Relaxed structures from a DFT study of H on Ge's site in Ge (Fd-3m)

They can include metastable forms and reference structures, such as a clean host or a free molecule. Learned potentials proposed many of the starting structures, and made any amorphous part.

A periodic cell (Ge127H, charge -2, net moment 1 μB), relaxed in r2SCAN:
128
Lattice="11.353 -11.353 0 11.353 0 11.353 0 -11.353 11.353" pbc="T T T"
Ge 10.886 -9.413 1.945
Ge 1.951 -0.478 1.955
Ge 7.825 -6.411 2.124
Ge 4.942 -3.528 2.123
Ge 12.141 -13.4 3.501
Ge 9.308 -10.56 3.499
Ge 6.392 -7.805 3.56
Ge 3.548 -4.961 3.559
Ge 10.649 -12.055 4.93
Ge 13.49 -9.215 4.942
Ge 10.651 -6.41 4.945
Ge 4.945 -0.703 4.948
Ge 7.816 -9.238 4.962
Ge 4.958 -6.395 4.98
Ge 7.801 -3.552 4.966
Ge 2.116 -3.538 4.963
Ge 12.076 -16.324 6.404
Ge 9.244 -13.461 6.378
Ge 14.904 -13.486 6.388
Ge 6.382 -10.628 6.403
Ge 12.067 -10.639 6.366
Ge 3.543 -7.809 6.417
Ge 9.219 -7.801 6.386
Ge 6.382 -4.97 6.396
Ge 10.645 -14.896 7.802
Ge 7.808 -12.06 7.801
Ge 13.482 -12.053 7.798
Ge 4.926 -9.258 7.846
Ge 10.652 -9.223 7.798
Ge 16.33 -9.218 7.799
Ge 2.097 -6.427 7.847
Ge 7.797 -6.395 7.82
Ge 13.488 -6.376 7.799
Ge 4.959 -3.556 7.821
Ge 10.646 -3.57 7.786
Ge 7.786 -0.706 7.788
Ge 9.236 -16.32 9.232
Ge 14.895 -16.342 9.235
Ge 6.386 -13.47 9.232
Ge 12.071 -13.478 9.227
Ge 17.742 -13.484 9.23
Ge 9.226 -10.636 9.226
Ge 14.909 -10.641 9.223
Ge 6.362 -7.811 9.234
Ge 12.064 -7.797 9.223
Ge 9.221 -4.965 9.229
Ge 12.125 -19.244 9.336
Ge 3.461 -10.578 9.335
Ge 10.645 -17.768 10.638
Ge 7.808 -14.897 10.643
Ge 13.477 -14.91 10.65
Ge 4.938 -12.059 10.636
Ge 10.647 -12.058 10.643
Ge 16.329 -12.055 10.649
Ge 7.795 -9.228 10.648
Ge 13.489 -9.217 10.64
Ge 19.187 -9.213 10.649
Ge 10.649 -6.378 10.649
Ge 16.326 -6.38 10.637
Ge 13.492 -3.521 10.649
Ge 10.616 -0.742 10.553
Ge 4.937 -6.415 10.676
Ge 7.823 -3.53 10.662
Ge 1.864 -9.488 10.977
H 0.284 -11.079 11.195
Ge 14.832 -19.224 12.023
Ge 9.305 -19.223 12.109
Ge 6.388 -16.318 12.067
Ge 12.065 -16.346 12.071
Ge 17.736 -16.321 12.051
Ge 9.226 -13.478 12.073
Ge 14.906 -13.484 12.063
Ge 20.607 -13.452 12.075
Ge 3.484 -13.403 12.104
Ge 6.359 -10.639 12.07
Ge 12.068 -10.638 12.067
Ge 17.761 -10.641 12.065
Ge 9.22 -7.801 12.063
Ge 14.907 -7.799 12.068
Ge 12.064 -4.946 12.065
Ge 13.492 -17.768 13.489
Ge 10.653 -14.907 13.477
Ge 16.333 -14.895 13.484
Ge 7.797 -12.052 13.477
Ge 13.488 -12.062 13.483
Ge 19.202 -12.025 13.503
Ge 4.937 -9.213 13.488
Ge 10.644 -9.218 13.483
Ge 16.331 -9.224 13.479
Ge 7.808 -6.372 13.483
Ge 13.482 -6.376 13.479
Ge 10.679 -3.507 13.503
Ge 14.854 -22.034 14.859
Ge 12.023 -19.209 14.854
Ge 17.738 -19.161 14.892
Ge 9.226 -16.326 14.899
Ge 14.899 -16.32 14.892
Ge 20.594 -16.301 14.891
Ge 6.38 -13.481 14.899
Ge 12.062 -13.482 14.907
Ge 17.759 -13.463 14.89
Ge 9.223 -10.643 14.907
Ge 14.905 -10.638 14.906
Ge 12.067 -7.801 14.906
Ge 16.327 -17.732 16.315
Ge 13.491 -14.899 16.321
Ge 19.172 -14.886 16.315
Ge 10.649 -12.056 16.327
Ge 16.334 -12.057 16.321
Ge 7.806 -9.215 16.322
Ge 13.481 -9.225 16.331
Ge 10.648 -6.372 16.321
Ge 17.724 -22.004 17.719
Ge 14.901 -19.158 17.734
Ge 20.591 -19.157 17.743
Ge 12.056 -16.337 17.717
Ge 17.748 -16.311 17.732
Ge 9.221 -13.485 17.738
Ge 14.902 -13.466 17.743
Ge 12.062 -10.643 17.763
Ge 19.167 -17.731 19.155
Ge 16.328 -14.892 19.154
Ge 13.509 -12.041 19.186
Ge 10.664 -9.198 19.186
Ge 20.555 -21.998 20.539
Ge 12.062 -13.507 20.536
Ge 17.753 -19.158 20.581
Ge 14.902 -16.306 20.581

A periodic cell (Ge127H, net moment 1 μB), relaxed in r2SCAN with forces of up to 0.11 eV/Å left:
128
Lattice="11.353 -11.353 0 11.353 0 11.353 0 -11.353 11.353" pbc="T T T"
Ge 10.741 -9.396 2.043
Ge 1.96 -0.609 2.049
Ge 7.831 -6.403 2.137
Ge 4.952 -3.522 2.137
Ge 12.061 -13.463 3.53
Ge 9.242 -10.643 3.53
Ge 6.393 -7.807 3.541
Ge 3.546 -4.958 3.541
Ge 10.627 -12.078 4.973
Ge 7.814 -9.221 4.96
Ge 13.484 -9.222 4.957
Ge 4.974 -6.378 4.961
Ge 10.64 -6.392 4.963
Ge 2.132 -3.538 4.96
Ge 7.813 -3.54 4.972
Ge 4.963 -0.712 4.966
Ge 12.064 -16.307 6.376
Ge 9.215 -13.491 6.399
Ge 14.903 -13.482 6.384
Ge 6.399 -10.642 6.376
Ge 12.059 -10.646 6.372
Ge 3.555 -7.798 6.376
Ge 9.224 -7.803 6.384
Ge 6.392 -4.961 6.385
Ge 10.639 -14.91 7.81
Ge 7.796 -12.066 7.81
Ge 13.477 -12.062 7.8
Ge 4.987 -9.214 7.786
Ge 10.645 -9.228 7.8
Ge 16.319 -9.223 7.807
Ge 2.139 -6.367 7.787
Ge 7.811 -6.376 7.812
Ge 13.482 -6.383 7.809
Ge 4.977 -3.543 7.812
Ge 10.655 -3.514 7.835
Ge 7.836 -0.698 7.833
Ge 12.076 -19.134 9.195
Ge 9.221 -16.332 9.232
Ge 14.908 -16.317 9.227
Ge 6.375 -13.484 9.232
Ge 12.063 -13.485 9.223
Ge 17.752 -13.475 9.229
Ge 14.901 -10.65 9.226
Ge 3.573 -10.628 9.194
Ge 9.221 -10.642 9.223
Ge 6.389 -7.798 9.227
Ge 12.057 -7.805 9.226
Ge 9.233 -4.954 9.229
Ge 10.647 -17.755 10.645
Ge 7.807 -14.899 10.643
Ge 13.483 -14.9 10.643
Ge 4.951 -12.059 10.645
Ge 10.645 -12.061 10.639
Ge 16.327 -12.06 10.647
Ge 2.186 -9.168 10.579
Ge 7.805 -9.223 10.644
Ge 13.481 -9.226 10.639
Ge 19.166 -9.224 10.639
Ge 10.647 -6.38 10.647
Ge 16.32 -6.385 10.649
Ge 13.481 -3.537 10.644
Ge 4.976 -6.378 10.652
Ge 7.82 -3.533 10.652
Ge 10.791 -0.554 10.877
H 12.611 -21.455 11.389
Ge 20.608 -13.45 12.045
Ge 9.28 -19.225 12.067
Ge 14.91 -19.149 12.065
Ge 6.388 -16.318 12.057
Ge 12.067 -16.329 12.06
Ge 17.748 -16.31 12.059
Ge 9.227 -13.479 12.065
Ge 14.905 -13.483 12.064
Ge 3.482 -13.424 12.071
Ge 6.376 -10.639 12.062
Ge 12.063 -10.643 12.066
Ge 17.753 -10.646 12.069
Ge 9.222 -7.8 12.064
Ge 14.898 -7.808 12.067
Ge 12.059 -4.953 12.07
Ge 13.47 -17.756 13.486
Ge 10.65 -14.902 13.475
Ge 16.316 -14.909 13.483
Ge 7.805 -12.056 13.475
Ge 13.487 -12.062 13.482
Ge 19.16 -12.08 13.49
Ge 4.949 -9.236 13.488
Ge 10.645 -9.218 13.481
Ge 16.324 -9.228 13.477
Ge 7.796 -6.389 13.483
Ge 13.478 -6.382 13.477
Ge 10.626 -3.545 13.489
Ge 14.846 -22.026 14.862
Ge 12.036 -19.217 14.857
Ge 17.729 -19.167 14.9
Ge 9.231 -16.319 14.899
Ge 14.892 -16.33 14.9
Ge 20.572 -16.329 14.904
Ge 6.388 -13.474 14.9
Ge 12.063 -13.48 14.902
Ge 17.729 -13.486 14.904
Ge 9.226 -10.642 14.902
Ge 14.904 -10.641 14.907
Ge 12.064 -7.801 14.907
Ge 16.313 -17.745 16.318
Ge 13.48 -14.903 16.32
Ge 19.154 -14.904 16.317
Ge 10.648 -12.058 16.323
Ge 16.315 -12.065 16.327
Ge 7.801 -9.227 16.32
Ge 13.48 -9.225 16.322
Ge 10.64 -6.39 16.327
Ge 17.741 -21.997 17.749
Ge 14.896 -19.161 17.742
Ge 20.574 -19.169 17.747
Ge 12.064 -16.317 17.747
Ge 17.735 -16.324 17.734
Ge 14.891 -13.484 17.748
Ge 9.231 -13.475 17.751
Ge 12.065 -10.641 17.751
Ge 19.154 -17.741 19.156
Ge 16.319 -14.905 19.156
Ge 13.474 -12.067 19.178
Ge 10.638 -9.232 19.178
Ge 17.738 -19.157 20.578
Ge 14.902 -16.317 20.58
Ge 20.636 -22.022 20.653
Ge 12.039 -13.419 20.657

A periodic cell (Ge127H, charge -1), relaxed in r2SCAN with forces of up to 0.15 eV/Å left:
128
Lattice="11.353 -11.353 0 11.353 0 11.353 0 -11.353 11.353" pbc="T T T"
Ge 10.919 -9.401 1.985
Ge 1.913 -0.419 1.958
Ge 7.834 -6.419 2.114
Ge 4.932 -3.517 2.111
Ge 12.118 -13.396 3.496
Ge 9.317 -10.605 3.494
Ge 6.402 -7.81 3.549
Ge 3.546 -4.953 3.55
Ge 10.656 -6.409 4.948
Ge 4.944 -0.695 4.944
Ge 10.649 -12.067 4.959
Ge 7.836 -9.229 4.952
Ge 13.508 -9.212 4.973
Ge 4.968 -6.385 4.963
Ge 7.802 -3.552 4.952
Ge 2.121 -3.521 4.952
Ge 12.072 -16.314 6.395
Ge 9.233 -13.473 6.399
Ge 14.901 -13.476 6.382
Ge 6.392 -10.639 6.394
Ge 12.069 -10.638 6.377
Ge 3.55 -7.807 6.398
Ge 9.234 -7.81 6.383
Ge 6.387 -4.97 6.383
Ge 10.647 -14.902 7.816
Ge 7.806 -12.058 7.819
Ge 13.484 -12.056 7.808
Ge 4.947 -9.23 7.832
Ge 10.654 -9.226 7.81
Ge 16.336 -9.219 7.816
Ge 2.122 -6.406 7.824
Ge 7.804 -6.393 7.805
Ge 13.489 -6.374 7.817
Ge 10.643 -3.572 7.774
Ge 4.963 -3.549 7.804
Ge 7.78 -0.711 7.771
Ge 9.235 -16.325 9.243
Ge 14.902 -16.333 9.227
Ge 6.38 -13.471 9.244
Ge 12.072 -13.482 9.232
Ge 17.741 -13.486 9.219
Ge 9.228 -10.636 9.233
Ge 14.911 -10.643 9.228
Ge 6.378 -7.81 9.232
Ge 12.067 -7.799 9.23
Ge 9.224 -4.971 9.217
Ge 12.114 -19.223 9.304
Ge 3.476 -10.599 9.312
Ge 10.569 -0.775 10.528
Ge 10.65 -17.767 10.647
Ge 16.332 -12.062 10.649
Ge 13.491 -9.221 10.647
Ge 10.648 -6.377 10.649
Ge 16.328 -6.38 10.647
Ge 7.809 -3.55 10.644
Ge 7.804 -14.901 10.65
Ge 13.486 -14.909 10.653
Ge 4.937 -12.055 10.652
Ge 10.648 -12.063 10.65
Ge 7.8 -9.226 10.656
Ge 19.194 -9.22 10.66
Ge 4.963 -6.393 10.655
Ge 13.489 -3.511 10.661
Ge 1.978 -9.359 10.892
H 11.496 -22.532 11.337
Ge 9.327 -19.242 12.112
Ge 14.877 -19.182 12.056
Ge 6.39 -16.319 12.075
Ge 12.07 -16.341 12.069
Ge 17.74 -16.32 12.062
Ge 9.225 -13.481 12.07
Ge 14.91 -13.483 12.064
Ge 20.577 -13.486 12.062
Ge 3.464 -13.379 12.115
Ge 6.365 -10.636 12.071
Ge 12.068 -10.639 12.067
Ge 17.759 -10.643 12.063
Ge 9.225 -7.797 12.063
Ge 14.908 -7.8 12.068
Ge 12.064 -4.947 12.063
Ge 13.505 -17.741 13.504
Ge 10.652 -14.908 13.48
Ge 16.339 -14.89 13.489
Ge 7.799 -12.057 13.482
Ge 13.491 -12.062 13.485
Ge 19.196 -12.038 13.494
Ge 4.957 -9.208 13.504
Ge 10.646 -9.217 13.485
Ge 16.332 -9.225 13.482
Ge 7.815 -6.372 13.488
Ge 13.483 -6.375 13.482
Ge 10.671 -3.511 13.499
Ge 14.854 -22.019 14.861
Ge 12.066 -19.199 14.875
Ge 17.748 -19.149 14.906
Ge 9.23 -16.336 14.894
Ge 14.915 -16.307 14.909
Ge 20.592 -16.298 14.901
Ge 6.371 -13.481 14.895
Ge 12.068 -13.484 14.901
Ge 17.763 -13.466 14.902
Ge 9.222 -10.639 14.901
Ge 14.908 -10.639 14.905
Ge 12.067 -7.797 14.905
Ge 16.329 -17.732 16.332
Ge 13.495 -14.892 16.33
Ge 19.17 -14.89 16.331
Ge 10.649 -12.058 16.317
Ge 16.334 -12.057 16.325
Ge 7.814 -9.213 16.329
Ge 13.484 -9.223 16.326
Ge 10.649 -6.373 16.325
Ge 17.721 -21.995 17.715
Ge 12.07 -16.337 17.719
Ge 17.746 -16.312 17.748
Ge 9.221 -13.487 17.723
Ge 12.062 -10.642 17.748
Ge 14.911 -19.15 17.757
Ge 20.593 -19.152 17.75
Ge 14.908 -13.465 17.752
Ge 19.167 -17.733 19.168
Ge 16.326 -14.891 19.169
Ge 13.493 -12.042 19.179
Ge 10.662 -9.211 19.179
Ge 20.54 -22.001 20.527
Ge 12.059 -13.514 20.533
Ge 17.759 -19.158 20.595
Ge 14.902 -16.301 20.595

A periodic cell (Ge127H, charge -3), relaxed in r2SCAN:
128
Lattice="11.353 -11.353 0 11.353 0 11.353 0 -11.353 11.353" pbc="T T T"
Ge 1.873 -0.448 1.807
Ge 7.786 -6.358 2.114
Ge 4.929 -3.503 2.1
Ge 10.569 -9.124 2.202
Ge 12.15 -13.4 3.437
Ge 9.216 -10.65 3.55
Ge 6.385 -7.793 3.545
Ge 3.544 -4.943 3.542
Ge 10.677 -12.086 4.925
Ge 13.509 -9.245 4.927
Ge 2.098 -3.517 4.936
Ge 4.938 -0.669 4.937
Ge 7.802 -9.23 4.964
Ge 4.958 -6.376 4.962
Ge 10.653 -6.362 4.978
Ge 7.801 -3.53 4.962
Ge 12.083 -16.319 6.382
Ge 9.24 -13.472 6.367
Ge 14.903 -13.479 6.358
Ge 6.377 -10.63 6.391
Ge 12.064 -10.638 6.357
Ge 3.549 -7.796 6.395
Ge 9.222 -7.797 6.378
Ge 6.384 -4.957 6.382
Ge 10.646 -14.905 7.794
Ge 7.81 -12.063 7.792
Ge 13.484 -12.06 7.787
Ge 4.945 -9.241 7.824
Ge 10.649 -9.225 7.793
Ge 16.328 -9.219 7.797
Ge 2.103 -6.409 7.831
Ge 7.806 -6.381 7.808
Ge 13.49 -6.381 7.795
Ge 4.961 -3.535 7.804
Ge 10.665 -3.512 7.832
Ge 7.832 -0.676 7.831
Ge 9.24 -16.328 9.226
Ge 14.907 -16.331 9.214
Ge 6.385 -13.468 9.225
Ge 12.068 -13.481 9.214
Ge 17.756 -13.481 9.216
Ge 9.221 -10.636 9.217
Ge 14.905 -10.644 9.215
Ge 6.374 -7.799 9.219
Ge 12.061 -7.796 9.216
Ge 9.224 -4.95 9.22
Ge 12.155 -19.256 9.303
Ge 3.49 -10.585 9.28
Ge 10.675 -17.769 10.617
Ge 7.808 -14.902 10.631
Ge 13.486 -14.909 10.638
Ge 4.937 -12.065 10.629
Ge 10.646 -12.061 10.635
Ge 16.334 -12.06 10.639
Ge 7.794 -9.224 10.644
Ge 13.487 -9.219 10.636
Ge 19.196 -9.247 10.618
Ge 10.649 -6.371 10.644
Ge 16.327 -6.381 10.633
Ge 13.49 -3.51 10.63
Ge 4.946 -6.405 10.665
Ge 7.827 -3.525 10.664
Ge 1.906 -9.523 10.892
Ge 10.945 -0.477 10.899
Ge 14.836 -19.246 11.975
Ge 17.742 -16.32 12.04
Ge 20.669 -13.415 11.971
Ge 9.199 -19.122 12.052
Ge 6.363 -16.289 12.062
Ge 12.065 -16.334 12.059
Ge 9.219 -13.476 12.058
Ge 14.906 -13.482 12.054
Ge 3.474 -13.402 12.101
Ge 6.356 -10.639 12.056
Ge 12.064 -10.637 12.059
Ge 17.762 -10.639 12.058
Ge 9.222 -7.798 12.054
Ge 14.904 -7.795 12.06
Ge 12.063 -4.931 12.056
H 11.486 -21.317 12.632
Ge 13.512 -17.768 13.449
Ge 19.197 -12.089 13.445
Ge 10.649 -14.899 13.472
Ge 16.331 -14.905 13.477
Ge 7.792 -12.054 13.474
Ge 13.489 -12.06 13.48
Ge 4.927 -9.217 13.481
Ge 10.642 -9.218 13.484
Ge 16.328 -9.224 13.474
Ge 7.804 -6.378 13.482
Ge 13.478 -6.369 13.474
Ge 10.642 -3.502 13.481
Ge 14.822 -22.072 14.791
Ge 17.736 -19.17 14.884
Ge 12.073 -19.122 14.921
Ge 9.22 -16.309 14.898
Ge 14.898 -16.327 14.884
Ge 20.597 -16.311 14.884
Ge 6.365 -13.47 14.897
Ge 12.061 -13.476 14.901
Ge 17.755 -13.472 14.883
Ge 9.219 -10.645 14.901
Ge 14.906 -10.635 14.902
Ge 12.069 -7.798 14.901
Ge 16.326 -17.741 16.311
Ge 13.492 -14.9 16.317
Ge 19.167 -14.903 16.311
Ge 10.648 -12.055 16.331
Ge 16.33 -12.065 16.316
Ge 7.804 -9.218 16.327
Ge 13.48 -9.224 16.331
Ge 10.644 -6.381 16.327
Ge 17.741 -22.009 17.736
Ge 14.897 -19.165 17.723
Ge 17.744 -16.32 17.734
Ge 9.22 -13.475 17.75
Ge 14.896 -13.468 17.743
Ge 20.6 -19.176 17.751
Ge 12.058 -16.293 17.753
Ge 12.065 -10.64 17.765
Ge 19.169 -17.744 19.153
Ge 16.327 -14.897 19.153
Ge 13.491 -12.064 19.191
Ge 10.65 -9.226 19.211
Ge 17.754 -19.166 20.58
Ge 14.896 -16.308 20.578
Ge 12.011 -13.41 20.639
Ge 20.679 -22.082 20.657

A periodic cell (Ge127H, charge -2, net moment 1 μB), relaxed in r2SCAN with forces of up to 0.12 eV/Å left:
128
Lattice="11.353 -11.353 0 11.353 0 11.353 0 -11.353 11.353" pbc="T T T"
Ge 10.927 -9.436 1.928
Ge 1.899 -0.407 1.905
Ge 7.828 -6.416 2.108
Ge 4.933 -3.521 2.106
Ge 12.132 -13.382 3.481
Ge 9.318 -10.577 3.486
Ge 6.401 -7.807 3.553
Ge 3.546 -4.951 3.552
Ge 10.646 -12.061 4.94
Ge 13.497 -9.21 4.948
Ge 10.662 -6.415 4.937
Ge 2.109 -3.518 4.945
Ge 4.935 -0.691 4.932
Ge 7.832 -9.239 4.951
Ge 4.962 -6.39 4.964
Ge 7.8 -3.553 4.956
Ge 12.077 -16.316 6.393
Ge 9.239 -13.469 6.388
Ge 14.899 -13.477 6.374
Ge 6.39 -10.632 6.394
Ge 12.068 -10.637 6.363
Ge 3.549 -7.806 6.402
Ge 9.23 -7.806 6.376
Ge 6.382 -4.971 6.387
Ge 10.645 -14.904 7.811
Ge 7.805 -12.062 7.811
Ge 13.48 -12.056 7.8
Ge 4.943 -9.242 7.835
Ge 10.652 -9.228 7.8
Ge 16.332 -9.219 7.81
Ge 2.111 -6.413 7.832
Ge 7.804 -6.397 7.805
Ge 13.489 -6.377 7.809
Ge 10.647 -3.571 7.78
Ge 4.956 -3.549 7.804
Ge 7.779 -0.706 7.777
Ge 9.24 -16.328 9.244
Ge 14.9 -16.334 9.226
Ge 6.381 -13.469 9.242
Ge 12.07 -13.482 9.227
Ge 17.737 -13.485 9.218
Ge 9.224 -10.635 9.227
Ge 14.905 -10.642 9.222
Ge 6.374 -7.808 9.228
Ge 12.063 -7.8 9.222
Ge 9.219 -4.968 9.218
Ge 12.13 -19.232 9.322
Ge 3.476 -10.582 9.32
Ge 10.572 -0.777 10.539
Ge 10.648 -17.776 10.65
Ge 7.803 -14.905 10.646
Ge 4.934 -12.06 10.648
Ge 10.644 -12.064 10.647
Ge 16.328 -12.059 10.648
Ge 13.486 -9.22 10.646
Ge 10.647 -6.379 10.646
Ge 16.328 -6.381 10.644
Ge 7.806 -3.546 10.649
Ge 13.482 -14.912 10.651
Ge 7.798 -9.226 10.654
Ge 19.196 -9.212 10.665
Ge 4.957 -6.398 10.66
Ge 13.497 -3.512 10.665
Ge 1.951 -9.408 10.925
H 0.145 -11.192 11.333
Ge 14.866 -19.193 12.037
Ge 9.321 -19.234 12.131
Ge 6.386 -16.317 12.078
Ge 12.069 -16.345 12.069
Ge 17.738 -16.321 12.059
Ge 9.222 -13.483 12.069
Ge 14.906 -13.485 12.062
Ge 20.575 -13.483 12.066
Ge 3.47 -13.382 12.129
Ge 6.36 -10.636 12.068
Ge 12.064 -10.641 12.067
Ge 17.76 -10.643 12.061
Ge 9.222 -7.798 12.063
Ge 14.906 -7.8 12.067
Ge 12.062 -4.947 12.06
Ge 13.501 -17.756 13.498
Ge 10.649 -14.911 13.48
Ge 16.336 -14.893 13.489
Ge 7.795 -12.057 13.479
Ge 13.488 -12.064 13.488
Ge 19.199 -12.031 13.501
Ge 4.948 -9.209 13.499
Ge 10.643 -9.219 13.488
Ge 16.332 -9.226 13.482
Ge 7.813 -6.371 13.49
Ge 13.482 -6.374 13.482
Ge 10.675 -3.508 13.501
Ge 14.84 -22.03 14.841
Ge 12.035 -19.212 14.845
Ge 17.745 -19.155 14.9
Ge 9.223 -16.336 14.896
Ge 14.906 -16.312 14.902
Ge 20.596 -16.299 14.898
Ge 6.37 -13.483 14.895
Ge 12.061 -13.485 14.905
Ge 17.762 -13.464 14.898
Ge 9.219 -10.643 14.903
Ge 14.908 -10.639 14.907
Ge 12.067 -7.798 14.906
Ge 16.329 -17.732 16.327
Ge 13.493 -14.894 16.33
Ge 19.169 -14.892 16.328
Ge 10.646 -12.059 16.325
Ge 16.334 -12.06 16.327
Ge 7.811 -9.215 16.33
Ge 13.483 -9.225 16.33
Ge 10.648 -6.376 16.328
Ge 17.716 -22 17.712
Ge 14.905 -19.157 17.742
Ge 12.061 -16.338 17.715
Ge 17.746 -16.313 17.747
Ge 9.218 -13.488 17.731
Ge 20.596 -19.159 17.753
Ge 14.902 -13.462 17.752
Ge 12.062 -10.643 17.754
Ge 19.169 -17.735 19.167
Ge 16.324 -14.891 19.167
Ge 13.499 -12.038 19.189
Ge 10.67 -9.208 19.19
Ge 20.546 -21.999 20.536
Ge 12.061 -13.511 20.54
Ge 17.757 -19.163 20.592
Ge 14.899 -16.304 20.592

A periodic cell (Ge127H, charge +1), relaxed in r2SCAN with forces of up to 0.11 eV/Å left:
128
Lattice="11.353 -11.353 0 11.353 0 11.353 0 -11.353 11.353" pbc="T T T"
Ge 10.63 -9.324 2.077
Ge 7.809 -6.388 2.146
Ge 4.965 -3.543 2.146
Ge 2.037 -0.723 2.085
Ge 12.039 -13.489 3.542
Ge 9.215 -10.663 3.543
Ge 6.382 -7.811 3.539
Ge 3.541 -4.97 3.539
Ge 10.626 -12.078 4.974
Ge 7.798 -9.217 4.969
Ge 13.472 -9.235 4.953
Ge 4.966 -6.387 4.964
Ge 10.632 -6.395 4.956
Ge 2.136 -3.555 4.968
Ge 7.811 -3.542 4.977
Ge 4.961 -0.72 4.958
Ge 12.055 -16.318 6.381
Ge 9.211 -13.494 6.394
Ge 14.895 -13.478 6.381
Ge 12.055 -10.651 6.376
Ge 6.387 -10.65 6.381
Ge 3.546 -7.806 6.38
Ge 9.228 -7.811 6.382
Ge 6.388 -4.965 6.382
Ge 10.636 -14.91 7.805
Ge 7.796 -12.069 7.805
Ge 13.474 -12.063 7.802
Ge 4.978 -9.218 7.792
Ge 10.643 -9.232 7.802
Ge 16.312 -9.225 7.799
Ge 2.136 -6.375 7.793
Ge 7.807 -6.382 7.805
Ge 13.481 -6.394 7.799
Ge 4.972 -3.545 7.804
Ge 10.642 -3.52 7.838
Ge 7.831 -0.709 7.837
Ge 12.074 -19.142 9.21
Ge 9.219 -16.33 9.226
Ge 14.903 -16.318 9.223
Ge 6.377 -13.488 9.226
Ge 12.057 -13.487 9.22
Ge 17.743 -13.475 9.23
Ge 3.564 -10.632 9.21
Ge 9.218 -10.648 9.22
Ge 14.898 -10.648 9.222
Ge 6.387 -7.804 9.223
Ge 12.059 -7.809 9.221
Ge 9.231 -4.963 9.23
Ge 10.649 -17.743 10.64
Ge 7.806 -14.901 10.638
Ge 13.479 -14.9 10.636
Ge 4.964 -12.059 10.639
Ge 10.642 -12.064 10.635
Ge 16.316 -12.061 10.645
Ge 2.189 -9.166 10.603
Ge 7.806 -9.227 10.637
Ge 13.477 -9.229 10.637
Ge 19.145 -9.224 10.642
Ge 4.984 -6.37 10.641
Ge 10.644 -6.393 10.643
Ge 16.313 -6.392 10.642
Ge 13.481 -3.561 10.644
Ge 7.805 -3.548 10.641
Ge 10.726 -0.622 10.844
H 12.645 -21.414 11.487
Ge 9.239 -19.182 12.046
Ge 6.384 -16.322 12.046
Ge 3.523 -13.467 12.046
Ge 14.922 -19.137 12.059
Ge 12.065 -16.323 12.06
Ge 17.744 -16.314 12.068
Ge 9.225 -13.483 12.059
Ge 14.897 -13.487 12.062
Ge 20.584 -13.474 12.068
Ge 6.383 -10.643 12.06
Ge 12.059 -10.647 12.06
Ge 17.74 -10.65 12.071
Ge 9.219 -7.809 12.063
Ge 14.895 -7.811 12.063
Ge 12.054 -4.968 12.07
Ge 13.476 -17.748 13.476
Ge 10.649 -14.898 13.473
Ge 16.31 -14.908 13.482
Ge 7.81 -12.058 13.473
Ge 13.479 -12.065 13.476
Ge 19.138 -12.086 13.492
Ge 4.959 -9.23 13.476
Ge 10.641 -9.227 13.476
Ge 16.311 -9.233 13.477
Ge 7.797 -6.396 13.482
Ge 13.473 -6.394 13.476
Ge 10.62 -3.567 13.49
Ge 14.847 -22.009 14.847
Ge 12.052 -19.217 14.842
Ge 17.73 -19.169 14.904
Ge 9.231 -16.314 14.896
Ge 14.891 -16.328 14.904
Ge 20.565 -16.338 14.912
Ge 6.393 -13.476 14.896
Ge 12.061 -13.48 14.902
Ge 17.721 -13.495 14.913
Ge 9.226 -10.645 14.903
Ge 14.895 -10.649 14.904
Ge 12.057 -7.81 14.904
Ge 16.314 -17.745 16.316
Ge 13.477 -14.9 16.318
Ge 19.149 -14.91 16.32
Ge 10.649 -12.057 16.322
Ge 16.308 -12.067 16.326
Ge 7.806 -9.23 16.318
Ge 13.477 -9.228 16.317
Ge 10.638 -6.398 16.326
Ge 17.742 -21.992 17.747
Ge 14.894 -19.166 17.728
Ge 20.573 -19.171 17.75
Ge 12.068 -16.317 17.746
Ge 17.732 -16.327 17.741
Ge 14.889 -13.485 17.75
Ge 12.064 -10.641 17.749
Ge 9.234 -13.472 17.752
Ge 19.153 -17.745 19.156
Ge 16.314 -14.906 19.155
Ge 13.478 -12.058 19.174
Ge 10.648 -9.228 19.175
Ge 17.732 -19.16 20.571
Ge 14.898 -16.326 20.571
Ge 20.634 -21.995 20.652
Ge 12.066 -13.422 20.655
